Relaxed structures: Ba4MgAg2

In Ba4MgAg2, one Ag atom in 12 was replaced by Cu or Au. All runs used one cell of 42 atoms, in which the atoms and the lattice relaxed.

Ba4MgAg2 (P63/mmc), relaxed in BEEF-vdW (VASP):
{"group": "P6_3/mmc", "cell": {"a": 6.067, "c": 18.118}, "sites": [["Ag", "4f", "1/3", "2/3", 0.0611], ["Ba", "2a", 0, 0, 0], ["Ba", "2c", "1/3", "2/3", 0.25], ["Ba", "4f", "1/3", "2/3", 0.6288], ["Mg", "2b", 0, 0, 0.25]]}

Ba4MgAg2 (P63/mmc), relaxed in HSE06 (our DFT code):
{"group": "P6_3/mmc", "cell": {"a": 6.104, "c": 18.047}, "sites": [["Ag", "4f", "1/3", "2/3", 0.5613], ["Ba", "2a", 0, 0, 0], ["Ba", "2d", "1/3", "2/3", 0.75], ["Ba", "4f", "1/3", "2/3", 0.1263], ["Mg", "2b", 0, 0, 0.25]]}

Cu substituting for Ag in Ba4MgAg2 (P63/mmc), 1 in 12, relaxed in r2SCAN (our DFT code):
{"group": "P31m", "cell": {"a": 10.434, "c": 17.825}, "sites": [["Ag", "1a", 0, 0, 0.5643], ["Ag", "2b", "1/3", "2/3", 0.5622], ["Ag", "2b", "1/3", "2/3", 0.9379], ["Ag", "3c", 0, 0.3332, 0.4382], ["Ag", "3c", 0, 0.3351, 0.0617], ["Ba", "1a", 0, 0, 0.12], ["Ba", "1a", 0, 0, 0.3753], ["Ba", "1a", 0, 0, 0.7556], ["Ba", "2b", "1/3", "2/3", 0.1242], ["Ba", "2b", "1/3", "2/3", 0.3752], ["Ba", "2b", "1/3", "2/3", 0.7504], ["Ba", "3c", 0, 0.331, 0.8758], ["Ba", "3c", 0, 0.3321, 0.6254], ["Ba", "3c", 0, 0.3321, 0.2498], ["Ba", "3c", 0, 0.6667, 0.5004], ["Ba", "3c", 0, 0.6697, 0.9981], ["Cu", "1a", 0, 0, 0.9383], ["Mg", "3c", 0, 0.6657, 0.2497], ["Mg", "3c", 0, 0.6667, 0.75]]}

Cu substituting for Ag in Ba4MgAg2 (P63/mmc), 1 in 12, relaxed in PBEsol (our DFT code):
{"group": "P31m", "cell": {"a": 10.174, "c": 17.453}, "sites": [["Ag", "1a", 0, 0, 0.436], ["Ag", "2b", "1/3", "2/3", 0.0616], ["Ag", "2b", "1/3", "2/3", 0.4382], ["Ag", "3c", 0, 0.6644, 0.9386], ["Ag", "3c", 0, 0.6666, 0.5613], ["Ba", "1a", 0, 0, 0.2446], ["Ba", "1a", 0, 0, 0.6261], ["Ba", "1a", 0, 0, 0.8785], ["Ba", "2b", "1/3", "2/3", 0.2495], ["Ba", "2b", "1/3", "2/3", 0.6264], ["Ba", "2b", "1/3", "2/3", 0.8742], ["Ba", "3c", 0, 0.3301, 0.0018], ["Ba", "3c", 0, 0.3332, 0.4995], ["Ba", "3c", 0, 0.6678, 0.373], ["Ba", "3c", 0, 0.6678, 0.7501], ["Ba", "3c", 0, 0.6692, 0.1257], ["Cu", "1a", 0, 0, 0.0618], ["Mg", "3c", 0, 0.3334, 0.25], ["Mg", "3c", 0, 0.3341, 0.751]]}

Cu substituting for Ag in Ba4MgAg2 (P63/mmc), 1 in 12, relaxed in BEEF-vdW (VASP):
{"group": "P31m", "cell": {"a": 10.495, "c": 18.064}, "sites": [["Ag", "1a", 0, 0, 0.5634], ["Ag", "2b", "1/3", "2/3", 0.5615], ["Ag", "2b", "1/3", "2/3", 0.9387], ["Ag", "3c", 0, 0.3332, 0.4389], ["Ag", "3c", 0, 0.3353, 0.061], ["Ba", "1a", 0, 0, 0.1248], ["Ba", "1a", 0, 0, 0.3712], ["Ba", "1a", 0, 0, 0.7549], ["Ba", "2b", "1/3", "2/3", 0.1283], ["Ba", "2b", "1/3", "2/3", 0.371], ["Ba", "2b", "1/3", "2/3", 0.7504], ["Ba", "3c", 0, 0.3312, 0.8717], ["Ba", "3c", 0, 0.3318, 0.2498], ["Ba", "3c", 0, 0.3322, 0.6295], ["Ba", "3c", 0, 0.6666, 0.5003], ["Ba", "3c", 0, 0.6703, 0.9978], ["Cu", "1a", 0, 0, 0.9387], ["Mg", "3c", 0, 0.6653, 0.2499], ["Mg", "3c", 0, 0.6667, 0.7503]]}

Cu substituting for Ag in Ba4MgAg2 (P63/mmc), 1 in 12, relaxed in HSE06 (our DFT code):
{"group": "P31m", "cell": {"a": 10.564, "c": 17.998}, "sites": [["Ag", "1a", 0, 0, 0.5631], ["Ag", "2b", "1/3", "2/3", 0.5614], ["Ag", "2b", "1/3", "2/3", 0.9385], ["Ag", "3c", 0, 0.6652, 0.0611], ["Ag", "3c", 0, 0.6668, 0.4387], ["Ba", "1a", 0, 0, 0.1227], ["Ba", "1a", 0, 0, 0.3738], ["Ba", "1a", 0, 0, 0.7542], ["Ba", "2b", "1/3", "2/3", 0.1258], ["Ba", "2b", "1/3", "2/3", 0.3736], ["Ba", "2b", "1/3", "2/3", 0.7503], ["Ba", "3c", 0, 0.331, 0.9983], ["Ba", "3c", 0, 0.3334, 0.5001], ["Ba", "3c", 0, 0.6676, 0.6268], ["Ba", "3c", 0, 0.6678, 0.2498], ["Ba", "3c", 0, 0.668, 0.8741], ["Cu", "1a", 0, 0, 0.9387], ["Mg", "3c", 0, 0.3333, 0.7506], ["Mg", "3c", 0, 0.3342, 0.2499]]}

Au substituting for Ag in Ba4MgAg2 (P63/mmc), 1 in 12, relaxed in r2SCAN (our DFT code):
{"group": "P31m", "cell": {"a": 10.429, "c": 17.853}, "sites": [["Ag", "1a", 0, 0, 0.5632], ["Ag", "2b", "1/3", "2/3", 0.5624], ["Ag", "2b", "1/3", "2/3", 0.9382], ["Ag", "3c", 0, 0.6627, 0.0622], ["Ag", "3c", 0, 0.6668, 0.4384], ["Au", "1a", 0, 0, 0.9372], ["Ba", "1a", 0, 0, 0.1209], ["Ba", "1a", 0, 0, 0.3752], ["Ba", "1a", 0, 0, 0.7537], ["Ba", "2b", "1/3", "2/3", 0.1243], ["Ba", "2b", "1/3", "2/3", 0.3753], ["Ba", "2b", "1/3", "2/3", 0.7507], ["Ba", "3c", 0, 0.3293, 0.9982], ["Ba", "3c", 0, 0.3332, 0.5005], ["Ba", "3c", 0, 0.6672, 0.6254], ["Ba", "3c", 0, 0.6676, 0.2501], ["Ba", "3c", 0, 0.6703, 0.8759], ["Mg", "3c", 0, 0.3337, 0.7488], ["Mg", "3c", 0, 0.3341, 0.2499]]}

Au substituting for Ag in Ba4MgAg2 (P63/mmc), 1 in 12, relaxed in PBEsol (our DFT code):
{"group": "P31m", "cell": {"a": 10.172, "c": 17.482}, "sites": [["Ag", "1a", 0, 0, 0.4373], ["Ag", "2b", "1/3", "2/3", 0.0614], ["Ag", "2b", "1/3", "2/3", 0.438], ["Ag", "3c", 0, 0.3332, 0.5612], ["Ag", "3c", 0, 0.3373, 0.938], ["Au", "1a", 0, 0, 0.0628], ["Ba", "1a", 0, 0, 0.2466], ["Ba", "1a", 0, 0, 0.6264], ["Ba", "1a", 0, 0, 0.8778], ["Ba", "2b", "1/3", "2/3", 0.2492], ["Ba", "2b", "1/3", "2/3", 0.6262], ["Ba", "2b", "1/3", "2/3", 0.8741], ["Ba", "3c", 0, 0.3298, 0.1255], ["Ba", "3c", 0, 0.3324, 0.7497], ["Ba", "3c", 0, 0.3329, 0.3731], ["Ba", "3c", 0, 0.6669, 0.4995], ["Ba", "3c", 0, 0.6708, 0.0016], ["Mg", "3c", 0, 0.6659, 0.7505], ["Mg", "3c", 0, 0.6663, 0.2513]]}

Au substituting for Ag in Ba4MgAg2 (P63/mmc), 1 in 12, relaxed in BEEF-vdW (VASP):
{"group": "P31m", "cell": {"a": 10.495, "c": 18.092}, "sites": [["Ag", "1a", 0, 0, 0.4376], ["Ag", "2b", "1/3", "2/3", 0.0613], ["Ag", "2b", "1/3", "2/3", 0.4385], ["Ag", "3c", 0, 0.3332, 0.561], ["Ag", "3c", 0, 0.3372, 0.9385], ["Au", "1a", 0, 0, 0.0622], ["Ba", "1a", 0, 0, 0.2469], ["Ba", "1a", 0, 0, 0.6289], ["Ba", "1a", 0, 0, 0.8748], ["Ba", "2b", "1/3", "2/3", 0.2495], ["Ba", "2b", "1/3", "2/3", 0.6289], ["Ba", "2b", "1/3", "2/3", 0.8716], ["Ba", "3c", 0, 0.3306, 0.1282], ["Ba", "3c", 0, 0.3319, 0.7499], ["Ba", "3c", 0, 0.3329, 0.3706], ["Ba", "3c", 0, 0.6667, 0.4996], ["Ba", "3c", 0, 0.6707, 0.0019], ["Mg", "3c", 0, 0.6654, 0.75], ["Mg", "3c", 0, 0.6663, 0.2503]]}

Au substituting for Ag in Ba4MgAg2 (P63/mmc), 1 in 12, relaxed in HSE06 (our DFT code):
{"group": "P31m", "cell": {"a": 10.556, "c": 18.006}, "sites": [["Ag", "1a", 0, 0, 0.4369], ["Ag", "2b", "1/3", "2/3", 0.0614], ["Ag", "2b", "1/3", "2/3", 0.4383], ["Ag", "3c", 0, 0.3331, 0.5611], ["Ag", "3c", 0, 0.3375, 0.9385], ["Au", "1a", 0, 0, 0.0623], ["Ba", "1a", 0, 0, 0.2453], ["Ba", "1a", 0, 0, 0.6261], ["Ba", "1a", 0, 0, 0.8787], ["Ba", "2b", "1/3", "2/3", 0.2494], ["Ba", "2b", "1/3", "2/3", 0.6262], ["Ba", "2b", "1/3", "2/3", 0.8742], ["Ba", "3c", 0, 0.3298, 0.1256], ["Ba", "3c", 0, 0.3318, 0.75], ["Ba", "3c", 0, 0.3325, 0.3731], ["Ba", "3c", 0, 0.6667, 0.4997], ["Ba", "3c", 0, 0.671, 0.0025], ["Mg", "3c", 0, 0.6654, 0.7494], ["Mg", "3c", 0, 0.6664, 0.2507]]}
